Orthorhombic EuPdSi3 from first principles

The starting structure is that of DyNiGe3 (Cmmm), with Dy replaced by Eu, Ge replaced by Si, and Ni replaced by Pd.

VASP relaxed the atoms and the lattice in PBE+U, with PBE PAW potentials (Si, Pd, Eu), a 520 eV cutoff, Gaussian smearing of 0.1 eV, U = 6 eV on Eu f and 5×5×3 k-points along the computed cell's own vectors. The spins are collinear and spin–orbit coupling is left out, so no moment has an orbital part. An atom's moment is the part within a sphere round it, so the atoms' moments needn't add up to the cell's. In a test, a search of spin orders like the one below ended with antiparallel spins for three in four known antiferromagnets, and with parallel ones for seven in eight ferromagnets.

Computing times, on virtual CPUs of a shared Intel Xeon server
Method | k-points | Work | Runs | Total CPU time
PBE+U (VASP) | 5×5×3 | 1 cell of 20 atoms, relaxed | 9 | 33 h
A total includes any relaxation, mostly from another method's geometry, and further runs for band edges, spin states, other properties or references, whose cells and meshes can differ.

A machine-learned potential finds that the relaxed structure, once disturbed, distorts and gains about 13 meV per atom or more. The PBE+U formation energy is against the pure elements, each relaxed by the same method, and has no fitted corrections. In a test on known compounds, such values lay typically 0.05 eV per atom from measured enthalpies, and over 0.18 in one case of ten. It doesn't show whether the crystal is stable against other compounds.

The crystal is orthorhombic (Cmmm). Its 20-atom cell in JSON:
{"lattice_angstrom": [[-4.0683, 0.0, -4.2553], [-4.0683, 0.0, 4.2553], [-2.0341, 11.2074, 0.0]], "species": ["Si", "Si", "Si", "Si", "Si", "Si", "Si", "Si", "Si", "Si", "Si", "Si", "Pd", "Pd", "Pd", "Pd", "Eu", "Eu", "Eu", "Eu"], "fractional": [[0.6401, 0.6401, 0.4398], [0.8599, 0.8599, 0.5602], [0.4739, 0.9739, 0.1045], [0.5261, 0.0261, 0.8955], [0.526, 0.526, 0.8962], [0.974, 0.974, 0.1038], [0.1401, 0.1401, 0.4398], [0.3599, 0.3599, 0.5602], [0.9739, 0.4739, 0.1045], [0.0261, 0.5261, 0.8955], [0.026, 0.026, 0.8962], [0.474, 0.474, 0.1038], [0.6958, 0.6958, 0.2168], [0.8042, 0.8042, 0.7832], [0.1958, 0.1958, 0.2168], [0.3042, 0.3042, 0.7832], [0.3344, 0.8344, 0.6623], [0.6656, 0.1656, 0.3377], [0.8344, 0.3344, 0.6623], [0.1656, 0.6656, 0.3377]]}

Spin moments in μB, in the same order of atoms:
PBE+U: 0.00 0.00 0.00 0.00 0.00 0.00 0.00 0.00 0.00 0.00 0.00 0.00 0.00 0.00 0.00 0.00 6.68 6.68 −6.68 −6.68

Net spin moment of the 20-atom cell: PBE+U gives 0.00 μB
Formation energy: PBE+U gives −0.467 eV/atom
Volume: PBE+U gives 19.40 Å³ per atom

In PBE+U the state given has antiparallel spins that cancel, and no gap or one of under 0.1 eV. Its spins started with sizes of 7 μB on Eu. The cell was doubled to hold this order. The crystal was first relaxed from a start with parallel spins, and two other patterns of signs were then tried at that geometry. The lower lay 3 meV per atom of Eu below the first state, so it was relaxed in its turn and is the one given. The first had parallel spins, with a net moment of 28.33 μB for this cell. So small a difference leaves the true order open. The relaxation kept the symmetry of the atoms and their starting spins. Any distortions of under 0.02 Å were then averaged out.